Relaxed structures: YScSi2O7

Biaxial strain was applied to YScSi2O7 in the (001) plane. Positive strain is tensile. Indices refer to the conventional cell of the ordered crystal (C2). The atoms and the rest of the lattice relaxed, so that the only stress is the imposed one.

YScSi2O7 (C2), -1% biaxial strain in the (001) plane, relaxed in PBE (VASP):
{"group": "C2", "cell": {"a": 6.683, "b": 8.688, "c": 4.779, "beta": 101.57}, "sites": [["O", "2b", 0, 0.0379, 0.5], ["O", "4c", 0.1151, 0.4965, 0.2817], ["O", "4c", 0.2157, 0.8419, 0.226], ["O", "4c", 0.2445, 0.6494, 0.7871], ["Sc", "2a", 0, 0.6858, 0], ["Si", "4c", 0.2216, 0.0013, 0.4136], ["Y", "2a", 0, 0.2981, 0]]}

YScSi2O7 (C2), -0.5% biaxial strain in the (001) plane, relaxed in PBE (VASP):
{"group": "C2", "cell": {"a": 6.716, "b": 8.732, "c": 4.757, "beta": 101.72}, "sites": [["O", "2b", 0, 0.0372, 0.5], ["O", "4c", 0.1153, 0.4969, 0.2817], ["O", "4c", 0.2154, 0.8423, 0.2253], ["O", "4c", 0.2454, 0.6489, 0.7884], ["Sc", "2a", 0, 0.6855, 0], ["Si", "4c", 0.2206, 0.0013, 0.4126], ["Y", "2a", 0, 0.2986, 0]]}

YScSi2O7 (C2), +0.5% biaxial strain in the (001) plane, relaxed in PBE (VASP):
{"group": "C2", "cell": {"a": 6.784, "b": 8.82, "c": 4.713, "beta": 102.03}, "sites": [["O", "2b", 0, 0.0361, 0.5], ["O", "4c", 0.1158, 0.4975, 0.2818], ["O", "4c", 0.2145, 0.843, 0.224], ["O", "4c", 0.2475, 0.6478, 0.7914], ["Sc", "2a", 0, 0.6848, 0], ["Si", "4c", 0.2185, 0.0014, 0.4106], ["Y", "2a", 0, 0.2997, 0]]}

YScSi2O7 (C2), +1% biaxial strain in the (001) plane, relaxed in PBE (VASP):
{"group": "C2", "cell": {"a": 6.818, "b": 8.864, "c": 4.692, "beta": 102.19}, "sites": [["O", "2b", 0, 0.0355, 0.5], ["O", "4c", 0.116, 0.4978, 0.2819], ["O", "4c", 0.214, 0.8434, 0.2233], ["O", "4c", 0.2485, 0.6474, 0.7928], ["Sc", "2a", 0, 0.6844, 0], ["Si", "4c", 0.2175, 0.0014, 0.4096], ["Y", "2a", 0, 0.3002, 0]]}

YScSi2O7 (C2), +1% biaxial strain in the (001) plane, other dimensions held, relaxed in PBE (VASP):
{"group": "C2", "cell": {"a": 6.818, "b": 8.864, "c": 4.737, "beta": 101.99}, "sites": [["O", "2b", 0, 0.0346, 0.5], ["O", "4c", 0.1165, 0.4979, 0.2831], ["O", "4c", 0.2143, 0.8436, 0.2235], ["O", "4c", 0.2487, 0.6473, 0.7923], ["Sc", "2a", 0, 0.6845, 0], ["Si", "4c", 0.2179, 0.0013, 0.4101], ["Y", "2a", 0, 0.3008, 0]]}
